Relaxed structures from a DFT study of La on B's site in BN (F-43m); neutral

They can include metastable forms, forms that only their symmetry keeps from distorting, and reference structures, such as a clean host or a free molecule. Many lattices were held, and may come from another functional.

A supercell with the defect (31 B, 1 La and 32 N atoms), relaxed in r2SCAN:
64
Lattice="0 7.2267 0 -7.2267 0 0 0 0 7.2267" pbc="T T T"
B -3.613 0 0
La 0 0 0
B -3.613 3.613 0
B 0 3.613 0
B -5.352 1.874 0.056
B -1.875 5.352 0.056
N -2.707 0.896 0.896
N -0.896 2.707 0.896
N -4.468 2.759 0.909
N -6.331 4.52 0.896
N -2.759 4.468 0.909
N -4.52 6.331 0.896
N -6.052 1.175 1.175
N -1.175 6.052 1.175
B -3.596 1.816 1.816
B -5.411 3.631 1.816
B -1.816 3.596 1.816
B -3.631 5.411 1.816
B -5.352 0.056 1.875
B -7.171 1.874 1.875
B -0.056 5.352 1.875
B -1.875 7.17 1.875
N -0.896 0.896 2.707
N -2.709 2.709 2.709
N -4.518 4.518 2.709
N -6.331 6.331 2.707
N -4.468 0.909 2.759
N -6.318 2.759 2.759
N -0.909 4.468 2.759
N -2.759 6.318 2.759
B -3.613 0 3.613
B 0 0 3.613
B -5.411 1.816 3.631
B -1.816 1.816 3.596
B -3.613 3.613 3.613
B 0 3.613 3.613
B -5.411 5.411 3.596
B -1.816 5.411 3.631
N -6.331 0.896 4.52
N -2.759 0.909 4.468
N -4.518 2.709 4.518
N -0.909 2.759 4.468
N -6.318 4.468 4.468
N -2.709 4.518 4.518
N -4.468 6.318 4.468
N -0.896 6.331 4.52
B -1.875 0.056 5.352
B -3.631 1.816 5.411
B -0.056 1.874 5.352
B -5.411 3.596 5.411
B -1.816 3.631 5.411
B -7.171 5.352 5.352
B -3.596 5.411 5.411
B -5.352 7.171 5.352
N -1.175 1.175 6.052
N -6.052 6.052 6.052
N -4.52 0.896 6.331
N -6.331 2.707 6.331
N -2.759 2.759 6.318
N -4.468 4.468 6.318
N -0.896 4.52 6.331
N -2.707 6.331 6.331
B -1.875 1.874 7.171
B -5.352 5.352 7.171

A supercell with the defect (107 B, 1 La and 108 N atoms), relaxed in r2SCAN:
216
Lattice="0 10.84 0 -10.84 0 0 0 0 10.84" pbc="T T T"
B -7.217 -0.001 -0.001
B -5.419 1.811 -0.001
B -7.194 3.644 0.004
B 0.001 3.621 -0.001
B -9.027 5.419 -0.001
B -5.419 5.419 -0.001
B -1.811 5.419 -0.001
B -3.644 7.194 0.004
B -5.419 9.027 -0.001
B -8.952 1.886 0.06
B -1.886 8.953 0.06
N -6.317 0.907 0.907
N -2.713 0.894 0.894
N -4.52 2.715 0.905
N -0.894 2.713 0.894
N -8.057 2.782 0.914
N -9.931 4.522 0.907
N -6.307 4.532 0.906
N -2.715 4.52 0.905
N -8.123 6.318 0.905
N -4.532 6.307 0.906
N -0.907 6.317 0.907
N -9.944 8.125 0.894
N -6.318 8.123 0.905
N -2.782 8.057 0.914
N -8.125 9.944 0.894
N -4.522 9.931 0.907
N -9.654 1.185 1.186
N -1.184 9.654 1.184
B -5.419 -0.001 1.811
B -7.19 1.827 1.827
B -3.614 1.807 1.806
B -9.011 3.648 1.827
B -5.413 3.62 1.811
B -1.807 3.614 1.806
B -7.219 5.425 1.811
B -3.619 5.413 1.811
B 0.001 5.419 1.811
B -9.032 7.225 1.806
B -5.425 7.219 1.811
B -1.827 7.191 1.827
B -7.224 9.032 1.806
B -3.648 9.011 1.827
B -8.952 0.06 1.886
B -10.779 1.886 1.886
B -0.06 8.953 1.886
B -1.886 10.778 1.886
N -4.52 0.905 2.715
N -0.894 0.894 2.713
N -6.307 2.722 2.722
N -2.708 2.708 2.708
N -8.116 4.532 2.722
N -4.515 4.515 2.714
N -0.905 4.52 2.715
N -9.933 6.318 2.715
N -6.323 6.323 2.714
N -2.722 6.307 2.722
N -8.131 8.131 2.708
N -4.532 8.116 2.722
N -9.944 9.944 2.713
N -6.318 9.933 2.715
N -8.056 0.914 2.782
N -9.924 2.782 2.782
N -0.914 8.057 2.782
N -2.782 9.924 2.782
B -7.194 0.004 3.644
B 0.001 -0.001 3.621
B -9.011 1.827 3.648
B -5.413 1.812 3.619
B -1.806 1.807 3.614
B -10.835 3.644 3.644
B -7.217 3.621 3.621
B -3.613 3.613 3.613
B -9.027 5.425 3.619
B -5.419 5.419 3.615
B -1.811 5.413 3.619
B -7.225 7.226 3.613
B -3.621 7.217 3.621
B -0.004 7.194 3.644
B -9.032 9.032 3.614
B -5.425 9.027 3.619
B -1.827 9.011 3.647
B -3.644 10.835 3.644
N -9.931 0.907 4.522
N -6.307 0.906 4.532
N -2.716 0.905 4.52
N -8.116 2.722 4.532
N -4.515 2.714 4.515
N -0.905 2.715 4.52
N -9.932 4.532 4.532
N -6.319 4.519 4.519
N -2.714 4.515 4.515
N -8.125 6.323 4.515
N -4.519 6.319 4.519
N -0.906 6.307 4.532
N -9.933 8.123 4.52
N -6.323 8.125 4.515
N -2.722 8.116 4.532
N -8.123 9.933 4.52
N -4.532 9.932 4.532
N -0.907 9.931 4.522
B -9.027 -0.001 5.419
B -5.419 -0.001 5.419
B -1.811 -0.001 5.419
B -7.219 1.812 5.425
B -3.62 1.812 5.413
B 0.001 1.811 5.419
B -9.027 3.62 5.425
B -5.419 3.616 5.419
B -1.811 3.62 5.413
B -7.223 5.419 5.419
B -3.616 5.419 5.419
B 0.001 5.419 5.419
B -9.027 7.219 5.413
B -5.419 7.223 5.419
B -1.811 7.219 5.425
B -7.219 9.027 5.413
B -3.619 9.027 5.425
B 0.001 9.027 5.419
N -8.123 0.905 6.318
N -4.532 0.906 6.307
N -0.908 0.907 6.316
N -9.933 2.715 6.318
N -6.323 2.714 6.323
N -2.722 2.722 6.306
N -8.125 4.515 6.323
N -4.52 4.519 6.319
N -0.906 4.532 6.307
N -9.932 6.307 6.307
N -6.319 6.319 6.319
N -2.714 6.323 6.323
N -8.116 8.116 6.306
N -4.515 8.125 6.323
N -0.905 8.123 6.318
N -9.931 9.931 6.316
N -6.307 9.932 6.307
N -2.715 9.933 6.318
B -3.644 0.004 7.194
B 0.001 -0.001 7.217
B -9.032 1.807 7.224
B -5.425 1.812 7.219
B -1.827 1.827 7.19
B -7.225 3.613 7.225
B -3.621 3.621 7.217
B -0.004 3.644 7.194
B -9.027 5.413 7.219
B -5.419 5.419 7.222
B -1.811 5.425 7.219
B -10.835 7.194 7.194
B -7.217 7.217 7.217
B -3.613 7.226 7.225
B -9.011 9.011 7.19
B -5.413 9.027 7.219
B -1.806 9.032 7.224
B -7.194 10.835 7.194
N -9.944 0.894 8.125
N -6.318 0.905 8.123
N -2.782 0.914 8.056
N -8.131 2.708 8.131
N -4.532 2.722 8.116
N -0.914 2.782 8.056
N -9.933 4.52 8.123
N -6.323 4.515 8.124
N -2.722 4.532 8.116
N -8.116 6.306 8.116
N -4.515 6.323 8.124
N -0.905 6.318 8.123
N -9.924 8.056 8.056
N -6.307 8.116 8.116
N -2.708 8.131 8.131
N -8.057 9.924 8.056
N -4.52 9.933 8.123
N -0.894 9.944 8.125
B -5.419 -0.001 9.027
B -1.886 0.06 8.952
B -7.224 1.807 9.032
B -3.648 1.827 9.011
B -0.06 1.886 8.952
B -9.032 3.614 9.032
B -5.425 3.62 9.027
B -1.827 3.648 9.011
B -7.219 5.413 9.027
B -3.62 5.425 9.027
B 0.001 5.419 9.027
B -9.011 7.191 9.011
B -5.413 7.219 9.027
B -1.806 7.225 9.032
B -10.779 8.952 8.952
B -7.19 9.011 9.011
B -3.614 9.032 9.032
B -8.952 10.778 8.952
N -1.186 1.185 9.654
N -9.654 9.652 9.653
N -8.125 0.894 9.944
N -4.522 0.907 9.931
N -9.944 2.713 9.944
N -6.318 2.715 9.933
N -2.782 2.782 9.924
N -8.123 4.52 9.933
N -4.532 4.532 9.932
N -0.908 4.522 9.931
N -9.931 6.316 9.931
N -6.307 6.307 9.932
N -2.716 6.318 9.933
N -8.056 8.056 9.924
N -4.52 8.123 9.933
N -0.894 8.125 9.944
N -6.317 9.931 9.931
N -2.713 9.944 9.944
La -10.837 0.001 10.837
B -3.621 -0.001 10.839
B -1.886 1.886 10.779
B -3.644 3.644 10.834
B -7.194 7.194 10.834
B 0.001 7.217 10.839
B -8.952 8.952 10.778

A supercell with the defect (31 B, 1 La and 32 N atoms), relaxed in HSE06 with r2SCAN's correction to the forces for the k-mesh:
64
Lattice="0 7.1949 0 -7.1949 0 0 0 0 7.1949" pbc="T T T"
B -5.325 1.865 0.049
B -1.863 5.327 0.049
N -2.692 0.889 0.89
N -4.446 2.743 0.903
N -0.89 2.69 0.89
N -2.745 4.445 0.903
N -6.301 4.497 0.89
N -4.499 6.299 0.89
N -6.022 1.167 1.169
N -1.169 6.021 1.168
B -3.578 1.806 1.803
B -5.384 3.612 1.803
B -1.804 3.58 1.803
B -3.61 5.386 1.803
B -5.325 0.051 1.863
B -7.138 1.865 1.863
B -0.049 5.327 1.862
B -1.863 7.14 1.862
N -4.446 0.901 2.744
N -0.89 0.889 2.692
N -6.288 2.743 2.744
N -2.695 2.694 2.695
N -0.903 4.445 2.744
N -4.496 4.494 2.695
N -6.301 6.299 2.692
N -2.745 6.286 2.744
B -5.384 1.806 3.61
B -1.804 1.806 3.577
B -7.191 3.596 3.593
B -3.594 3.596 3.593
B -5.384 5.386 3.577
B -1.804 5.386 3.609
B -7.191 7.193 3.593
B -3.594 7.193 3.593
N -2.745 0.901 4.446
N -0.903 2.743 4.446
N -6.288 4.445 4.446
N -4.446 6.286 4.446
N -6.301 0.889 4.499
N -4.496 2.694 4.495
N -2.695 4.494 4.495
N -0.89 6.299 4.499
B -1.863 0.051 5.324
B -0.049 1.865 5.324
B -7.138 5.326 5.324
B -5.325 7.14 5.324
B -3.61 1.806 5.383
B -5.384 3.579 5.383
B -1.804 3.612 5.383
B -3.578 5.386 5.383
N -1.17 1.167 6.022
N -6.022 6.02 6.022
N -4.499 0.889 6.3
N -6.301 2.69 6.3
N -2.745 2.743 6.288
N -4.446 4.445 6.288
N -0.89 4.497 6.3
N -2.692 6.299 6.3
B -1.863 1.865 7.138
B -5.325 5.326 7.138
La -7.19 -0.001 7.19
B -7.191 3.596 7.191
B -3.594 3.596 7.191
B -3.594 7.193 7.191

A supercell with the defect (31 B, 1 La and 32 N atoms), relaxed in PBEsol with r2SCAN's correction to the forces for the k-mesh:
64
Lattice="0 7.2134 0 -7.2134 0 0 0 0 7.2134" pbc="T T T"
B -5.34 1.868 0.047
B -1.865 5.343 0.046
N -2.699 0.891 0.892
N -4.458 2.75 0.905
N -0.893 2.697 0.892
N -6.317 4.509 0.892
N -2.751 4.457 0.905
N -4.511 6.315 0.892
N -6.037 1.17 1.173
N -1.171 6.037 1.171
B -3.587 1.81 1.808
B -5.398 3.621 1.808
B -1.808 3.589 1.808
B -3.618 5.4 1.808
B -5.34 0.048 1.865
B -7.159 1.868 1.865
B -0.047 5.343 1.865
B -1.865 7.161 1.865
N -0.893 0.891 2.699
N -2.702 2.701 2.702
N -4.507 4.506 2.702
N -6.317 6.315 2.699
N -4.458 0.904 2.751
N -6.304 2.75 2.751
N -0.906 4.457 2.751
N -2.751 6.302 2.751
B -5.398 1.81 3.618
B -1.808 1.81 3.587
B -7.21 3.605 3.602
B -3.603 3.605 3.602
B -5.398 5.4 3.587
B -1.808 5.4 3.618
B -7.21 7.212 3.603
B -3.603 7.212 3.602
N -6.317 0.891 4.511
N -2.752 0.904 4.458
N -4.507 2.701 4.507
N -0.906 2.75 4.458
N -6.304 4.456 4.458
N -2.702 4.506 4.507
N -4.458 6.302 4.458
N -0.893 6.315 4.51
B -1.866 0.048 5.34
B -0.047 1.868 5.339
B -7.16 5.342 5.34
B -5.34 7.161 5.339
B -3.619 1.81 5.397
B -5.398 3.589 5.397
B -1.808 3.621 5.397
B -3.587 5.4 5.397
N -1.174 1.171 6.037
N -6.037 6.034 6.037
N -4.511 0.891 6.317
N -6.317 2.697 6.317
N -2.752 2.75 6.304
N -4.458 4.456 6.304
N -0.893 4.509 6.317
N -2.699 6.315 6.317
La -7.208 0 7.207
B -1.866 1.868 7.159
B -7.21 3.605 7.209
B -3.603 3.605 7.209
B -5.34 5.342 7.159
B -3.603 7.212 7.209
